Relaxed structures: WRu2Si

Films of WRu2Si with (110) faces were cut to different thicknesses. Each has the bulk's composition, and bare surfaces. Indices refer to the conventional cell of the ordered crystal (P4/mmm). The in-plane lattice was held at the bulk's, and all atoms relaxed.

WRu2Si (P4/mmm), relaxed in PBEsol:
{"group": "P4/mmm", "cell": {"a": 2.847, "c": 6.584}, "sites": [["Ru", "2g", 0, 0, 0.2814], ["Si", "1d", 0.5, 0.5, 0.5], ["W", "1c", 0.5, 0.5, 0]]}

WRu2Si (P4/mmm), relaxed in r2SCAN+SOC:
{"group": "P4/mmm", "cell": {"a": 2.857, "c": 6.599}, "sites": [["Ru", "2g", 0, 0, 0.2821], ["Si", "1d", 0.5, 0.5, 0.5], ["W", "1c", 0.5, 0.5, 0]]}

The (110) surface of WRu2Si (P4/mmm), 4.0 Å film, relaxed in r2SCAN:
8
Lattice="6.6 0 0 0 4.0388 0 0 0 15.0129" pbc="T T F"
Si 3.3 0 6.408
Ru 1.851 2.019 6.553
Ru 4.749 2.019 6.553
W 0 0 6.697
W 0 2.019 8.316
Ru 1.851 0 8.46
Ru 4.749 0 8.46
Si 3.3 2.019 8.605

The (110) surface of WRu2Si (P4/mmm), 4.0 Å film, relaxed in PBEsol:
8
Lattice="6.5842 0 0 0 4.0263 0 0 0 15.0129" pbc="T T F"
Si 3.292 0 6.395
Ru 1.844 2.013 6.56
Ru 4.741 2.013 6.56
W 0 0 6.695
W 0 2.013 8.318
Ru 1.844 0 8.453
Ru 4.741 0 8.453
Si 3.292 2.013 8.618

The (110) surface of WRu2Si (P4/mmm), 4.0 Å film, relaxed in r2SCAN+SOC:
8
Lattice="6.5984 0 0 0 4.0399 0 0 0 15.0129" pbc="T T F"
Si 3.299 0 6.407
Ru 1.848 2.02 6.553
Ru 4.75 2.02 6.553
W 0 0 6.693
W 0 2.02 8.32
Ru 1.848 0 8.46
Ru 4.75 0 8.46
Si 3.299 2.02 8.606

The (110) surface of WRu2Si (P4/mmm), 6.0 Å film, relaxed in r2SCAN:
12
Lattice="6.6 0 0 0 4.0388 0 0 0 17.0259" pbc="T T F"
Si 3.3 0 6.28
Ru 1.83 2.019 6.553
Ru 4.77 2.019 6.553
W 0 0 6.692
Ru 1.853 0 8.513
Ru 4.747 0 8.513
W 0 2.019 8.513
Si 3.3 2.019 8.513
W 0 0 10.334
Ru 1.83 2.019 10.473
Ru 4.77 2.019 10.473
Si 3.3 0 10.746

The (110) surface of WRu2Si (P4/mmm), 6.0 Å film, relaxed in PBEsol:
12
Lattice="6.5842 0 0 0 4.0263 0 0 0 17.0259" pbc="T T F"
Si 3.292 0 6.278
Ru 1.825 2.013 6.562
Ru 4.759 2.013 6.562
W 0 0 6.692
Ru 1.841 0 8.513
Ru 4.743 0 8.513
W 0 2.013 8.513
Si 3.292 2.013 8.513
W 0 0 10.334
Ru 1.825 2.013 10.464
Ru 4.759 2.013 10.464
Si 3.292 0 10.748

The (110) surface of WRu2Si (P4/mmm), 6.0 Å film, relaxed in r2SCAN+SOC:
12
Lattice="6.5984 0 0 0 4.0399 0 0 0 17.0259" pbc="T T F"
Si 3.299 0 6.28
Ru 1.831 2.02 6.552
Ru 4.768 2.02 6.552
W 0 0 6.69
Ru 1.853 0 8.513
Ru 4.745 0 8.513
W 0 2.02 8.513
Si 3.299 2.02 8.513
W 0 0 10.336
Ru 1.831 2.02 10.473
Ru 4.768 2.02 10.473
Si 3.299 0 10.746

The (110) surface of WRu2Si (P4/mmm), 8.1 Å film, relaxed in r2SCAN:
16
Lattice="6.6 0 0 0 4.0388 0 0 0 19.0388" pbc="T T F"
Si 3.3 0 6.316
Ru 1.797 2.019 6.517
Ru 4.803 2.019 6.517
W 0 0 6.767
Si 3.3 2.019 8.403
Ru 1.887 0 8.508
Ru 4.713 0 8.508
W 0 2.019 8.552
W 0 0 10.487
Ru 1.887 2.019 10.531
Ru 4.713 2.019 10.531
Si 3.3 0 10.636
W 0 2.019 12.271
Ru 1.797 0 12.522
Ru 4.803 0 12.522
Si 3.3 2.019 12.723

The (110) surface of WRu2Si (P4/mmm), 8.1 Å film, relaxed in PBEsol:
16
Lattice="6.5842 0 0 0 4.0263 0 0 0 19.0388" pbc="T T F"
Si 3.292 0 6.31
Ru 1.794 2.013 6.532
Ru 4.791 2.013 6.532
W 0 0 6.765
Si 3.292 2.013 8.414
Ru 1.876 0 8.511
Ru 4.708 0 8.511
W 0 2.013 8.556
W 0 0 10.483
Ru 1.876 2.013 10.528
Ru 4.708 2.013 10.528
Si 3.292 0 10.625
W 0 2.013 12.274
Ru 1.794 0 12.507
Ru 4.791 0 12.507
Si 3.292 2.013 12.728

The (110) surface of WRu2Si (P4/mmm), 8.1 Å film, relaxed in r2SCAN+SOC:
16
Lattice="6.5984 0 0 0 4.0399 0 0 0 19.0388" pbc="T T F"
Si 3.299 0 6.315
Ru 1.797 2.02 6.517
Ru 4.802 2.02 6.517
W 0 0 6.762
Si 3.299 2.02 8.404
Ru 1.887 0 8.508
Ru 4.712 0 8.508
W 0 2.02 8.554
W 0 0 10.485
Ru 1.887 2.02 10.531
Ru 4.712 2.02 10.531
Si 3.299 0 10.635
W 0 2.02 12.276
Ru 1.797 0 12.522
Ru 4.802 0 12.522
Si 3.299 2.02 12.723
